Monoclinic NbCr5C2N2 from first principles

This crystal was modelled from HfTi5C2N2 (C2; itself made from Ti3N2 by substitution) by replacing Hf by Nb, then replacing Ti by Cr.

How was it computed?
VASP relaxed the cell in PBEsol, with PBE PAW potentials (C, N, Cr_pv, Nb_sv), a 520 eV cutoff, Gaussian smearing of 0.1 eV. That geometry also served for r2SCAN (VASP). A copy was also relaxed with the machine-learned potential MACE-MPA-0.

Computing times, on virtual CPUs of a shared AMD EPYC server
Method | k-points | One run
PBEsol (VASP) | 7×7×6 | 5.6 min on 8 CPUs
r2SCAN (VASP) | 7×7×6 | 10 min on 8 CPUs
MACE-MPA-0 | n/a | under 1 s on 1 CPU
One run is the wall time to compute the 10-atom cell from scratch, at fixed geometry with those k-points, plus any analysis of its bands, orbitals and charges, which differs between methods.

The formation energy's elemental references include diamond-cubic C. The density of states is a broadened average over interpolated bands, and can be 20% or more from the value at the Fermi level itself. The spins were started parallel, and another order may lie lower.

Where are the atoms?
Monoclinic, C2 (No. 5), with a = 8.389 Å, b = 4.885 Å, c = 5.503 Å, β = 121.6°
C 4c (0.090, 0.238, 0.788)
N 4c (0.103, 0.757, 0.269)
Cr 4c (0.163, 0.905, 0.004), 2a (0, 0.443, 0), 4c (0.156, 0.086, 0.501)
Nb 2b (0, 0.585, 1/2)

What does the calculation predict?
Property | PBEsol | MACE-MPA-0 | r2SCAN
Formation energy (eV/atom) | −0.410 | −0.314 | n/a
Spin moment per atom (μB) | 0.08 | n/a | 0.43
Volume per atom (Å³) | 9.60 | 9.63 | n/a
Bulk modulus (GPa) | n/a | 257 | n/a
Density of states at E_F (states/eV per atom) | 1.04 | n/a | 0.57

It has no band gap in PBEsol, and the states at the Fermi level are mainly Cr d.

What is known of its stability?
At 0 K, MACE-MPA-0 finds no imaginary vibration in a supercell of 80 atoms.